Relaxed structures: InGaMgO4

One point defect at a time was put into InGaMgO4: Mg vacancy; Ga vacancy; In-on-Ga antisite. The perfect cell has 28 atoms. Its lattice was held, and the atoms relaxed.

A neutral Mg vacancy in InGaMgO4 (R3m), 28-atom cell, spin-polarized, relaxed in PBE (VASP):
{"group": "R3m", "cell": {"a": 6.767, "c": 25.58}, "sites": [["Ga", "3a", 0, 0, 0.7867], ["Ga", "9b", 0.0015, 0.5008, 0.7877], ["In", "3a", 0, 0, 0.0031], ["In", "9b", 0.0002, 0.5001, 0.0016], ["Mg", "9b", 0.1713, 0.3426, 0.5509], ["O", "3a", 0, 0, 0.1239], ["O", "3a", 0, 0, 0.2972], ["O", "3a", 0, 0, 0.7101], ["O", "3a", 0, 0, 0.8648], ["O", "9b", 0.0017, 0.5009, 0.7118], ["O", "9b", 0.1678, 0.3357, 0.6283], ["O", "9b", 0.1683, 0.3366, 0.4558], ["O", "9b", 0.1818, 0.3635, 0.1968]]}

A neutral Ga vacancy in InGaMgO4 (R3m), 28-atom cell, spin-polarized, relaxed in PBE (VASP):
{"group": "R3m", "cell": {"a": 6.767, "c": 25.58}, "sites": [["Ga", "9b", 0.1678, 0.3357, 0.1197], ["In", "3a", 0, 0, 0.0003], ["In", "9b", 0.0015, 0.5008, 0.0013], ["Mg", "3a", 0, 0, 0.2143], ["Mg", "9b", 0.0026, 0.5013, 0.2131], ["O", "3a", 0, 0, 0.1247], ["O", "3a", 0, 0, 0.2934], ["O", "3a", 0, 0, 0.7068], ["O", "3a", 0, 0, 0.8796], ["O", "9b", 0.001, 0.5005, 0.2931], ["O", "9b", 0.0011, 0.5006, 0.7099], ["O", "9b", 0.0012, 0.5006, 0.8666], ["O", "9b", 0.0149, 0.5075, 0.1273]]}

A neutral In-on-Ga antisite in InGaMgO4 (R3m), 28-atom cell, relaxed in PBE (VASP):
{"group": "R3m", "cell": {"a": 6.767, "c": 25.58}, "sites": [["Ga", "9b", 0.0001, 0.5001, 0.7877], ["In", "3a", 0, 0, 0.0011], ["In", "3a", 0, 0, 0.787], ["In", "9b", 0.0021, 0.5011, 0.0001], ["Mg", "3a", 0, 0, 0.2154], ["Mg", "9b", 0.0032, 0.5016, 0.2162], ["O", "3a", 0, 0, 0.1243], ["O", "3a", 0, 0, 0.2937], ["O", "3a", 0, 0, 0.7062], ["O", "3a", 0, 0, 0.87], ["O", "9b", 0.0011, 0.5006, 0.711], ["O", "9b", 0.0029, 0.5015, 0.8661], ["O", "9b", 0.021, 0.5105, 0.1256], ["O", "9b", 0.167, 0.334, 0.6274]]}
